PtAs2 (Pnnm)

This crystal was derived from NiAs2 (Pnnm) by replacing Ni by Pt.

Method
Structure relaxed by PBEsol in the program GPAW. Relaxed separately: the machine-learned potential PET-OMat-S and RPBE (VASP).

Computing times, on virtual CPUs of a shared server
Method | k-points | One run
PBEsol (GPAW) | 8×6×10 | 3.7 min on 2 CPUs
RPBE (VASP) | 8×6×10 | not given
r2SCAN (VASP) | 8×6×10 | not given
PET-OMat-S | n/a | under 1 s on 1 CPU
One run is the wall time to compute the 6-atom cell from scratch, at fixed geometry with those k-points, plus any analysis of its bands, orbitals and charges, which differs between methods.

The density of states is a broadened average over interpolated bands, and can be 20% or more from the value at the Fermi level itself.

Structure
The crystal is orthorhombic (Pnnm). Its primitive cell in JSON:
{"lattice_angstrom": [[0.0, 0.0, 4.7911], [-6.0062, 0.0, 0.0], [0.0, -3.8626, 0.0]], "species": ["Pt", "Pt", "As", "As", "As", "As"], "fractional": [[0.5, 0.5, 0.5], [0.0, 0.0, 0.0], [0.7048, 0.8783, 0.5], [0.2952, 0.1217, 0.5], [0.7952, 0.3783, 0.0], [0.2048, 0.6217, 0.0]]}

Properties
Property | Method and value
Formation energy (eV/atom) | PBEsol gives −0.492, PET-OMat-S gives −0.486
Volume per atom (Å³) | PBEsol gives 18.53, PET-OMat-S gives 19.29, RPBE gives 19.55
Bulk modulus (GPa) | PET-OMat-S gives 133
Density of states at E_F (states/eV per atom) | PBEsol gives 0.12, RPBE gives 0.15
Shear modulus (GPa) | PET-OMat-S gives 60
Debye temperature from elasticity (K) | PET-OMat-S gives 304
Highest phonon at Γ (cm⁻¹) | PET-OMat-S gives 267

It has no band gap in PBEsol, and the states at the Fermi level are mainly Pt d and As p.

Experiment
A sample of this composition has been made, with a cell that fits Pa-3 (Wang et al., 2024).

Stability
At 0 K, PBEsol in the program VASP finds no imaginary vibration at the zone centre.